Relaxed structures: MgHg2ZnTe4

Shear strain was applied to MgHg2ZnTe4 between [11-20] and [0001]. The strain is the decrease of the right angle between them, in hundredths of a radian. Indices refer to the conventional cell of the ordered crystal (P3m1). Only the atoms relaxed in the strained cells.

MgHg2ZnTe4 (P3m1), relaxed in HSE06 (our DFT code):
{"group": "P3m1", "cell": {"a": 4.544, "c": 14.936}, "sites": [["Hg", "1a", 0, 0, 0.75], ["Hg", "1c", "2/3", "1/3", 0.0079], ["Mg", "1c", "2/3", "1/3", 0.493], ["Te", "1a", 0, 0, 0.4303], ["Te", "1a", 0, 0, 0.9392], ["Te", "1c", "2/3", "1/3", 0.1978], ["Te", "1c", "2/3", "1/3", 0.6809], ["Zn", "1a", 0, 0, 0.2511]]}

MgHg2ZnTe4 (P3m1), relaxed in mBEEF (VASP):
{"group": "P3m1", "cell": {"a": 4.526, "c": 14.873}, "sites": [["Hg", "1a", 0, 0, 0.7499], ["Hg", "1c", "2/3", "1/3", 0.0066], ["Mg", "1c", "2/3", "1/3", 0.4939], ["Te", "1a", 0, 0, 0.4309], ["Te", "1a", 0, 0, 0.9387], ["Te", "1c", "2/3", "1/3", 0.1963], ["Te", "1c", "2/3", "1/3", 0.6823], ["Zn", "1a", 0, 0, 0.2515]]}

MgHg2ZnTe4 (P3m1), relaxed in optB88-vdW (SIESTA):
{"group": "P3m1", "cell": {"a": 4.602, "c": 15.068}, "sites": [["Hg", "1a", 0, 0, 0.7485], ["Hg", "1c", "2/3", "1/3", 0.0075], ["Mg", "1c", "2/3", "1/3", 0.4924], ["Te", "1a", 0, 0, 0.4319], ["Te", "1a", 0, 0, 0.9388], ["Te", "1c", "2/3", "1/3", 0.1985], ["Te", "1c", "2/3", "1/3", 0.6799], ["Zn", "1a", 0, 0, 0.2526]]}

MgHg2ZnTe4 (P3m1), +1.12% shear strain between [11-20] and [0001], relaxed in HSE06 (our DFT code):
8
Lattice="2.2719 0.0127 3.9351 2.2719 0.0127 -3.9351 0.0839 14.9361 0" pbc="T T T"
Zn 4.563 3.776 0
Te 4.576 6.452 0
Hg 0.063 11.202 0
Te 0.086 14.028 0
Hg 2.27 0.13 1.312
Te 2.292 2.967 1.312
Mg 2.301 7.376 1.311
Te 2.339 10.182 1.312

MgHg2ZnTe4 (P3m1), +1.12% shear strain between [11-20] and [0001], relaxed in PBEsol (our DFT code):
8
Lattice="2.2507 0.0126 3.8983 2.2507 0.0126 -3.8983 0.0831 14.839 0" pbc="T T T"
Zn 4.519 3.739 0
Te 4.529 6.382 0
Hg 0.065 11.141 0
Te 0.088 13.941 0
Hg 2.252 0.143 1.299
Te 2.27 2.955 1.3
Mg 2.275 7.326 1.299
Te 2.319 10.119 1.3

MgHg2ZnTe4 (P3m1), +1.12% shear strain between [11-20] and [0001], relaxed in r2SCAN (our DFT code):
8
Lattice="2.2679 0.0127 3.9282 2.2679 0.0127 -3.9282 0.0837 14.9655 0" pbc="T T T"
Zn 0.021 3.762 0
Te 4.566 6.451 0
Hg 4.597 11.255 0
Te 0.088 14.053 0
Hg 2.269 0.148 1.309
Te 2.29 2.986 1.309
Mg 2.295 7.382 1.309
Te 2.333 10.185 1.31

MgHg2ZnTe4 (P3m1), +1.12% shear strain between [11-20] and [0001], relaxed in optB88-vdW (SIESTA):
8
Lattice="2.3009 0.0128 3.9852 2.3009 0.0128 -3.9852 0.085 15.0672 0" pbc="T T T"
Zn 0.026 3.806 0
Te 4.623 6.534 -0.007
Hg 4.662 11.303 0.002
Te 0.096 14.145 0.006
Hg 2.308 0.125 1.335
Te 2.329 3.003 1.328
Mg 2.317 7.432 1.32
Te 2.365 10.256 1.329

MgHg2ZnTe4 (P3m1), +2.25% shear strain between [11-20] and [0001], relaxed in HSE06 (our DFT code):
8
Lattice="2.2719 0.0255 3.9351 2.2719 0.0255 -3.9351 0.1685 14.9361 0" pbc="T T T"
Hg 2.398 11.227 -3.934
Zn 4.583 3.802 0
Te 4.608 6.477 -0.001
Te 0.172 14.028 0
Hg 2.268 0.143 1.311
Te 2.313 2.979 1.312
Mg 2.331 7.389 1.31
Te 2.406 10.195 1.313

MgHg2ZnTe4 (P3m1), +2.25% shear strain between [11-20] and [0001], relaxed in PBEsol (our DFT code):
8
Lattice="2.2507 0.0253 3.8983 2.2507 0.0253 -3.8983 0.1669 14.839 0" pbc="T T T"
Zn 4.538 3.765 0
Te 4.557 6.408 -0.001
Hg 0.13 11.141 0.001
Te 0.176 13.941 0
Hg 2.253 0.156 1.299
Te 2.29 2.968 1.3
Mg 2.3 7.339 1.298
Te 2.388 10.132 1.301

MgHg2ZnTe4 (P3m1), +2.25% shear strain between [11-20] and [0001], relaxed in r2SCAN (our DFT code):
8
Lattice="2.2679 0.0255 3.9282 2.2679 0.0255 -3.9282 0.1682 14.9655 0" pbc="T T T"
Zn 0.042 3.762 0
Te 4.596 6.477 -0.001
Hg 4.658 11.281 0.002
Te 0.177 14.053 0
Hg 2.269 0.161 1.309
Te 2.312 2.998 1.31
Mg 2.323 7.395 1.308
Te 2.398 10.198 1.311

MgHg2ZnTe4 (P3m1), +2.25% shear strain between [11-20] and [0001], relaxed in optB88-vdW (SIESTA):
8
Lattice="2.3009 0.0257 3.9852 2.3009 0.0257 -3.9852 0.1707 15.0672 0" pbc="T T T"
Hg 2.426 11.305 -3.978
Zn 0.048 3.805 0.002
Te 4.661 6.559 -0.013
Te 0.176 14.146 0.005
Hg 2.297 0.137 1.333
Te 2.352 3.015 1.33
Mg 2.353 7.446 1.314
Te 2.434 10.27 1.335

MgHg2ZnTe4 (P3m1), +3.38% shear strain between [11-20] and [0001], relaxed in HSE06 (our DFT code):
8
Lattice="2.2719 0.0383 3.9351 2.2719 0.0383 -3.9351 0.2531 14.9361 0" pbc="T T T"
Hg 2.461 11.24 -3.932
Zn 4.603 3.827 0
Te 4.64 6.503 -0.003
Te 0.259 14.028 -0.001
Hg 2.266 0.156 1.311
Te 2.334 2.992 1.312
Mg 2.36 7.402 1.309
Te 2.474 10.207 1.316

MgHg2ZnTe4 (P3m1), +3.38% shear strain between [11-20] and [0001], relaxed in PBEsol (our DFT code):
8
Lattice="2.2507 0.038 3.8983 2.2507 0.038 -3.8983 0.2508 14.839 0" pbc="T T T"
Zn 4.553 3.791 0
Te 4.58 6.434 -0.003
Hg 0.202 11.141 0.003
Te 0.266 13.94 -0.001
Hg 2.255 0.169 1.299
Te 2.307 2.981 1.3
Mg 2.32 7.352 1.296
Te 2.463 10.144 1.304

MgHg2ZnTe4 (P3m1), +3.38% shear strain between [11-20] and [0001], relaxed in r2SCAN (our DFT code):
8
Lattice="2.2679 0.0384 3.9282 2.2679 0.0384 -3.9282 0.2527 14.9655 0" pbc="T T T"
Zn 0.063 3.762 0
Te 4.627 6.503 -0.003
Hg 4.719 11.306 0.004
Te 0.265 14.053 -0.001
Hg 2.269 0.173 1.308
Te 2.335 3.011 1.31
Mg 2.351 7.408 1.306
Te 2.463 10.21 1.313

MgHg2ZnTe4 (P3m1), +3.38% shear strain between [11-20] and [0001], relaxed in optB88-vdW (SIESTA):
8
Lattice="2.3009 0.0386 3.9852 2.3009 0.0386 -3.9852 0.2564 15.0672 0" pbc="T T T"
Zn 0.068 3.806 -0.002
Te 4.705 6.586 -0.012
Hg 4.78 11.355 0.013
Te 0.261 14.145 0
Hg 2.292 0.151 1.329
Te 2.374 3.028 1.327
Mg 2.395 7.458 1.316
Te 2.493 10.281 1.341
